Relaxed structures: Ge2InSbTe5

One point defect at a time was put into Ge2InSbTe5: Ge vacancy (site 2 of 2); Sb vacancy. The perfect cell has 36 atoms. Its lattice was held, and the atoms relaxed.

A neutral Ge vacancy (site 2 of 2) in Ge2InSbTe5 (P3m1), 36-atom cell, relaxed in r2SCAN+rVV10:
{"group": "P3m1", "cell": {"a": 8.416, "c": 17.426}, "sites": [["Ge", "1a", 0, 0, 0.6633], ["Ge", "3d", 0.5017, 0.0035, 0.6628], ["Ge", "3d", 0.5083, 0.0167, 0.3441], ["In", "1c", "2/3", "1/3", 0.886], ["In", "3d", 0.1673, 0.3345, 0.8853], ["Sb", "1b", "1/3", "2/3", 0.113], ["Sb", "3d", 0.3314, 0.1657, 0.114], ["Te", "1a", 0, 0, 0.9932], ["Te", "1b", "1/3", "2/3", 0.4141], ["Te", "1b", "1/3", "2/3", 0.7939], ["Te", "1c", "2/3", "1/3", 0.2133], ["Te", "1c", "2/3", "1/3", 0.5795], ["Te", "3d", 0.0011, 0.5006, 0.9935], ["Te", "3d", 0.1654, 0.3308, 0.2123], ["Te", "3d", 0.1666, 0.3333, 0.5829], ["Te", "3d", 0.3231, 0.1616, 0.4118], ["Te", "3d", 0.3335, 0.1668, 0.7946]]}

A neutral Ge vacancy (site 2 of 2) in Ge2InSbTe5 (P3m1), 36-atom cell, relaxed in rVV10:
{"group": "P3m1", "cell": {"a": 8.626, "c": 17.63}, "sites": [["Ge", "1b", "1/3", "2/3", 0.6607], ["Ge", "3d", 0.3201, 0.1601, 0.3475], ["Ge", "3d", 0.3293, 0.1647, 0.6591], ["In", "1a", 0, 0, 0.886], ["In", "3d", 0.5008, 0.0016, 0.8835], ["Sb", "1c", "2/3", "1/3", 0.1154], ["Sb", "3d", 0.1678, 0.3357, 0.1139], ["Te", "1a", 0, 0, 0.2129], ["Te", "1a", 0, 0, 0.5742], ["Te", "1b", "1/3", "2/3", 0.9947], ["Te", "1c", "2/3", "1/3", 0.42], ["Te", "1c", "2/3", "1/3", 0.7912], ["Te", "3d", 0.0004, 0.5002, 0.5793], ["Te", "3d", 0.0035, 0.5017, 0.2138], ["Te", "3d", 0.1661, 0.3322, 0.7927], ["Te", "3d", 0.1719, 0.3438, 0.417], ["Te", "3d", 0.335, 0.1675, 0.9948]]}

A neutral Sb vacancy in Ge2InSbTe5 (P3m1), 36-atom cell, relaxed in r2SCAN+rVV10:
{"group": "P3m1", "cell": {"a": 8.416, "c": 17.426}, "sites": [["Ge", "1c", "2/3", "1/3", 0.3125], ["Ge", "1c", "2/3", "1/3", 0.6759], ["Ge", "3d", 0.1671, 0.3341, 0.6701], ["Ge", "3d", 0.1684, 0.3367, 0.3351], ["In", "1b", "1/3", "2/3", 0.901], ["In", "3d", 0.3288, 0.1644, 0.8874], ["Sb", "3d", 0.5043, 0.0085, 0.1148], ["Te", "1a", 0, 0, 0.4138], ["Te", "1a", 0, 0, 0.791], ["Te", "1b", "1/3", "2/3", 0.2098], ["Te", "1b", "1/3", "2/3", 0.5874], ["Te", "1c", "2/3", "1/3", 0.9935], ["Te", "3d", 0.003, 0.5015, 0.7954], ["Te", "3d", 0.1629, 0.3258, 0.9919], ["Te", "3d", 0.3238, 0.1619, 0.2063], ["Te", "3d", 0.3357, 0.1679, 0.5901], ["Te", "3d", 0.5027, 0.0055, 0.4101]]}

A neutral Sb vacancy in Ge2InSbTe5 (P3m1), 36-atom cell, relaxed in rVV10:
{"group": "P3m1", "cell": {"a": 8.626, "c": 17.63}, "sites": [["Ge", "1a", 0, 0, 0.3172], ["Ge", "1a", 0, 0, 0.6711], ["Ge", "3d", 0.5006, 0.0012, 0.6642], ["Ge", "3d", 0.5015, 0.003, 0.3407], ["In", "1c", "2/3", "1/3", 0.9029], ["In", "3d", 0.1692, 0.3383, 0.8854], ["Sb", "3d", 0.3246, 0.1623, 0.1156], ["Te", "1a", 0, 0, 0.9951], ["Te", "1b", "1/3", "2/3", 0.42], ["Te", "1b", "1/3", "2/3", 0.789], ["Te", "1c", "2/3", "1/3", 0.2108], ["Te", "1c", "2/3", "1/3", 0.581], ["Te", "3d", 0.0091, 0.5046, 0.9927], ["Te", "3d", 0.1654, 0.3308, 0.5843], ["Te", "3d", 0.1717, 0.3434, 0.2071], ["Te", "3d", 0.3281, 0.164, 0.416], ["Te", "3d", 0.3378, 0.1689, 0.7944]]}
